Relaxed structures: YGe3

Films of YGe3 with (001) faces were cut to different thicknesses. Each has the bulk's composition, and bare surfaces. The in-plane lattice was held at the bulk's, and all atoms relaxed.

The (001) surface of YGe3 (Cmcm), 3.9 Å film, relaxed in r2SCAN:
8
Lattice="4.0235 0 0 -2.0117 10.5498 0 0 0 14.9401" pbc="T T F"
Ge 2.012 10.102 6.327
Ge 0 3.815 6.657
Ge 0 6.258 6.692
Y 2.012 1.682 6.771
Ge 2.012 4.292 8.249
Y 0 8.867 8.169
Ge 2.012 6.735 8.283
Ge 0 0.448 8.613

The (001) surface of YGe3 (Cmcm), 3.9 Å film, relaxed in PBEsol:
8
Lattice="3.9896 0 0 -1.9948 10.3478 0 0 0 14.9401" pbc="T T F"
Ge 1.995 9.809 6.356
Ge 0 3.725 6.595
Y 1.995 1.615 6.673
Ge 0 6.183 6.725
Ge 1.995 4.165 8.215
Ge 1.995 6.623 8.345
Y 0 8.733 8.268
Ge 0 0.539 8.584

The (001) surface of YGe3 (Cmcm), 5.8 Å film, relaxed in r2SCAN:
12
Lattice="4.0235 0 0 -2.0117 10.5498 0 0 0 16.8802" pbc="T T F"
Y 2.012 1.688 6.41
Ge 2.012 10.067 6.372
Ge 0 3.882 6.578
Ge 0 6.344 6.728
Ge 0 0.819 8.44
Ge 2.012 3.99 8.44
Ge 2.012 6.527 8.44
Y 0 8.872 8.44
Ge 0 6.344 10.152
Ge 0 3.882 10.302
Y 2.012 1.688 10.47
Ge 2.012 10.067 10.509

The (001) surface of YGe3 (Cmcm), 5.8 Å film, relaxed in PBEsol:
12
Lattice="3.9896 0 0 -1.9948 10.3478 0 0 0 16.8802" pbc="T T F"
Y 1.995 1.628 6.404
Ge 1.995 9.833 6.398
Ge 0 3.786 6.59
Ge 0 6.267 6.746
Ge 0 0.876 8.44
Ge 1.995 3.873 8.44
Ge 1.995 6.429 8.44
Y 0 8.735 8.44
Ge 0 6.267 10.134
Ge 0 3.786 10.29
Y 1.995 1.628 10.476
Ge 1.995 9.833 10.482

The (001) surface of YGe3 (Cmcm), 7.8 Å film, relaxed in r2SCAN:
16
Lattice="4.0235 0 0 -2.0117 10.5498 0 0 0 18.8202" pbc="T T F"
Ge 2.012 9.997 6.35
Y 2.012 1.614 6.439
Ge 0 3.79 6.513
Ge 0 6.217 6.643
Ge 2.012 4.081 8.23
Ge 2.012 6.569 8.216
Y 0 8.762 8.332
Ge 0 0.773 8.431
Ge 2.012 9.777 10.389
Y 2.012 1.788 10.488
Ge 0 3.981 10.605
Ge 0 6.469 10.59
Ge 2.012 4.333 12.178
Ge 2.012 6.759 12.307
Y 0 8.936 12.381
Ge 0 0.553 12.471

The (001) surface of YGe3 (Cmcm), 7.8 Å film, relaxed in PBEsol:
16
Lattice="3.9896 0 0 -1.9948 10.3478 0 0 0 18.8202" pbc="T T F"
Y 1.995 1.588 6.445
Ge 1.995 9.781 6.353
Ge 0 3.741 6.548
Ge 0 6.17 6.701
Ge 1.995 3.984 8.295
Ge 1.995 6.475 8.343
Y 0 8.648 8.344
Ge 0 0.801 8.431
Ge 1.995 9.546 10.389
Y 1.995 1.7 10.476
Ge 0 3.873 10.477
Ge 0 6.364 10.525
Ge 1.995 4.178 12.119
Ge 1.995 6.607 12.272
Y 0 8.76 12.375
Ge 0 0.567 12.467

The (001) surface of YGe3 (Cmcm), 9.7 Å film, relaxed in r2SCAN:
20
Lattice="4.0235 0 0 -2.0117 10.5498 0 0 0 20.7603" pbc="T T F"
Ge 2.012 10.045 6.321
Y 2.012 1.671 6.462
Ge 0 3.873 6.559
Ge 0 6.319 6.709
Ge 2.012 4.078 8.34
Y 0 8.816 8.308
Ge 0 0.769 8.438
Ge 2.012 6.571 8.407
Y 2.012 1.788 10.38
Ge 0 4.034 10.38
Ge 0 6.533 10.38
Ge 2.012 9.733 10.38
Ge 0 0.769 12.322
Ge 2.012 4.078 12.42
Ge 2.012 6.571 12.353
Y 0 8.816 12.453
Ge 0 6.319 14.052
Ge 0 3.873 14.201
Y 2.012 1.671 14.298
Ge 2.012 10.045 14.44

The (001) surface of YGe3 (Cmcm), 9.7 Å film, relaxed in PBEsol:
20
Lattice="3.9896 0 0 -1.9948 10.3478 0 0 0 20.7603" pbc="T T F"
Ge 1.995 9.809 6.337
Y 1.995 1.621 6.458
Ge 0 3.781 6.57
Ge 0 6.235 6.755
Y 0 8.68 8.339
Ge 0 0.802 8.432
Ge 1.995 3.964 8.36
Ge 1.995 6.472 8.458
Y 1.995 1.712 10.38
Ge 0 3.927 10.38
Ge 0 6.439 10.38
Ge 1.995 9.526 10.38
Ge 0 0.802 12.328
Ge 1.995 6.472 12.303
Ge 1.995 3.964 12.4
Y 0 8.68 12.421
Ge 0 6.235 14.005
Ge 0 3.781 14.191
Y 1.995 1.621 14.302
Ge 1.995 9.809 14.424
